Relaxed structures: Mg3ZnO4

In Mg3ZnO4, every O atom was replaced by S or Se. Each began in the structure of Mg3ZnO4, and the atoms and the lattice relaxed within its symmetry.

Mg3ZnS4 (Cmmm), relaxed in PBE (GPAW):
{"group": "Cmmm", "cell": {"a": 7.342, "b": 10.415, "c": 3.675}, "sites": [["Mg", "2b", 0, 0.5, 0], ["Mg", "4f", 0.25, 0.25, 0.5], ["S", "4h", 0.2438, 0, 0.5], ["S", "4i", 0, 0.2496, 0], ["Zn", "2a", 0, 0, 0]]}
